Relaxed structures: Nb2PtPd9

In Nb2PtPd9, one Pd atom in 18 (site 3 of 4) was replaced by In or Au. All runs used one cell of 24 atoms, in which the atoms and the lattice relaxed.

Nb2PtPd9 (P4/mmm), relaxed in r2SCAN:
{"group": "P4/mmm", "cell": {"a": 3.933, "c": 11.806}, "sites": [["Nb", "2g", 0, 0, 0.3248], ["Pd", "1c", 0.5, 0.5, 0], ["Pd", "2e", 0, 0.5, 0.5], ["Pd", "2h", 0.5, 0.5, 0.3373], ["Pd", "4i", 0, 0.5, 0.1729], ["Pt", "1a", 0, 0, 0]]}

Nb2PtPd9 (P4/mmm), relaxed in PBEsol:
{"group": "P4/mmm", "cell": {"a": 3.906, "c": 11.716}, "sites": [["Nb", "2g", 0, 0, 0.3254], ["Pd", "1c", 0.5, 0.5, 0], ["Pd", "2e", 0, 0.5, 0.5], ["Pd", "2h", 0.5, 0.5, 0.3366], ["Pd", "4i", 0, 0.5, 0.1721], ["Pt", "1a", 0, 0, 0]]}

In substituting for Pd (site 3 of 4) in Nb2PtPd9 (P4/mmm), 1 in 18, relaxed in r2SCAN:
{"group": "I4mm", "cell": {"a": 5.641, "c": 23.355}, "sites": [["In", "2a", 0, 0, 0.1692], ["Nb", "4b", 0, 0.5, 0.1625], ["Nb", "4b", 0, 0.5, 0.3396], ["Pd", "2a", 0, 0, 0], ["Pd", "2a", 0, 0, 0.332], ["Pd", "2a", 0, 0, 0.4995], ["Pd", "2a", 0, 0, 0.6685], ["Pd", "2a", 0, 0, 0.8313], ["Pd", "8c", 0.2478, 0.2478, 0.7505], ["Pd", "8c", 0.249, 0.249, 0.585], ["Pd", "8c", 0.2495, 0.2495, 0.9138], ["Pt", "4b", 0, 0.5, 0.4991]]}

In substituting for Pd (site 3 of 4) in Nb2PtPd9 (P4/mmm), 1 in 18, relaxed in PBEsol:
{"group": "I4mm", "cell": {"a": 5.597, "c": 23.205}, "sites": [["In", "2a", 0, 0, 0.1687], ["Nb", "4b", 0, 0.5, 0.1627], ["Nb", "4b", 0, 0.5, 0.3391], ["Pd", "2a", 0, 0, 0.3323], ["Pd", "2a", 0, 0, 0.4994], ["Pd", "2a", 0, 0, 0.6683], ["Pd", "2a", 0, 0, 0.8319], ["Pd", "2a", 0, 0, 0], ["Pd", "8c", 0.2475, 0.2475, 0.7506], ["Pd", "8c", 0.2488, 0.2488, 0.5846], ["Pd", "8c", 0.2496, 0.2496, 0.9141], ["Pt", "4b", 0, 0.5, 0.4992]]}

Au substituting for Pd (site 3 of 4) in Nb2PtPd9 (P4/mmm), 1 in 18, relaxed in r2SCAN:
{"group": "I4mm", "cell": {"a": 5.594, "c": 23.523}, "sites": [["Au", "2a", 0, 0, 0.1689], ["Nb", "4b", 0, 0.5, 0.162], ["Nb", "4b", 0, 0.5, 0.3386], ["Pd", "2a", 0, 0, 0.3316], ["Pd", "2a", 0, 0, 0.4999], ["Pd", "2a", 0, 0, 0.6687], ["Pd", "2a", 0, 0, 0.8312], ["Pd", "2a", 0, 0, 0.9999], ["Pd", "8c", 0.2488, 0.2488, 0.7504], ["Pd", "8c", 0.2489, 0.2489, 0.5858], ["Pd", "8c", 0.2499, 0.2499, 0.9136], ["Pt", "4b", 0, 0.5, 0.4996]]}

Au substituting for Pd (site 3 of 4) in Nb2PtPd9 (P4/mmm), 1 in 18, relaxed in PBEsol:
{"group": "I4mm", "cell": {"a": 5.553, "c": 23.355}, "sites": [["Au", "2a", 0, 0, 0.1685], ["Nb", "4b", 0, 0.5, 0.1624], ["Nb", "4b", 0, 0.5, 0.3382], ["Pd", "2a", 0, 0, 0.3319], ["Pd", "2a", 0, 0, 0.4999], ["Pd", "2a", 0, 0, 0.6684], ["Pd", "2a", 0, 0, 0.8316], ["Pd", "2a", 0, 0, 0.9999], ["Pd", "8c", 0.2489, 0.2489, 0.7504], ["Pd", "8c", 0.2489, 0.2489, 0.5855], ["Pd", "8c", 0.2499, 0.2499, 0.914], ["Pt", "4b", 0, 0.5, 0.4996]]}
